Computed properties of Ga7P2AsSb4 (R3m)

The starting structure is that of GaSb (F-43m), with 2/7 of the Sb replaced by P and 1/7 of the Sb replaced by As in one ordered arrangement.

r2SCAN: meta-GGA DFT (our DFT code), gave the structure
r2SCAN0: hybrid DFT (our DFT code), at the r2SCAN geometry

Computing times, on virtual CPUs of a shared AMD EPYC server
Method | k-points | One run
r2SCAN (our DFT code) | 7×7×7 | 2.9 min on 2 CPUs
mBEEF (VASP) | 7×7×7 | not given
r2SCAN0 (our DFT code) | 4×4×4 | 2.7 min on 6 CPUs
One run is the wall time to compute the 14-atom cell from scratch, at fixed geometry with those k-points, plus any analysis of its bands, orbitals and charges, which differs between methods.

Spin-orbit coupling is left out of the properties listed below, though the crystal holds Sb. The formation energy's elemental references include orthorhombic P. For the thermal conductivity, force constants were fitted to randomly displaced supercells, with k-meshes of their own, for the phonons' Boltzmann equation with three-phonon, four-phonon and isotope scattering. The crystal is perfect, ordered and at its 0 K volume, and conduction and scattering by electrons are left out. With r2SCAN or PBEsol, half of about 90 measured crystals came within a fifth and nine in ten within a factor of 2, not counting the softest and most anharmonic, for which no value is given. Where a gap was too narrow for Born charges, long-range dipole forces are left out, which in tests changed a value by up to about 10%. A random alloy can conduct several times less than an ordered one, and tens of times less if its masses differ widely. A learned potential lacks long-range dipole forces, and is typically 10 to 25% from DFT. r2SCAN0 is a global hybrid on r2SCAN. r2SCAN0 typically makes a semiconductor's gap 0.7 eV too wide.

data_Ga7P2AsSb4
_symmetry_space_group_name_H-M 'R3m'
_symmetry_Int_Tables_number 160
_cell_length_a 4.158
_cell_length_b 4.158
_cell_length_c 71.381
_cell_angle_alpha 90
_cell_angle_beta 90
_cell_angle_gamma 120
loop_
_atom_site_label
_atom_site_fract_x
_atom_site_fract_y
_atom_site_fract_z
P1 0 0 0.6076
P2 0 0 0.4635
Ga1 0 0 0.0013
Ga2 0 0 0.284
Ga3 0 0 0.5746
Ga4 0 0 0.8573
Ga5 0 0 0.1398
Ga6 0 0 0.4305
Ga7 0 0 0.7131
As1 0 0 0.0357
Sb1 0 0 0.3211
Sb2 0 0 0.8942
Sb3 0 0 0.1771
Sb4 0 0 0.7502

Property | Method and value
Band gap (eV) | r2SCAN gives 0.00, r2SCAN0 gives 0.77
Formation energy (eV/atom) | r2SCAN gives −0.275
Volume per atom (Å³) | r2SCAN gives 25.45
Mean lattice thermal conductivity at 300 K (W/(m K)) | r2SCAN gives 18.3

It has no band gap in r2SCAN. The machine-learned potential PET-OMAD-S disagrees on the mean lattice thermal conductivity at 300 K, giving 12.7 W/(m K).

At 0 K, r2SCAN finds no imaginary vibration at the zone centre.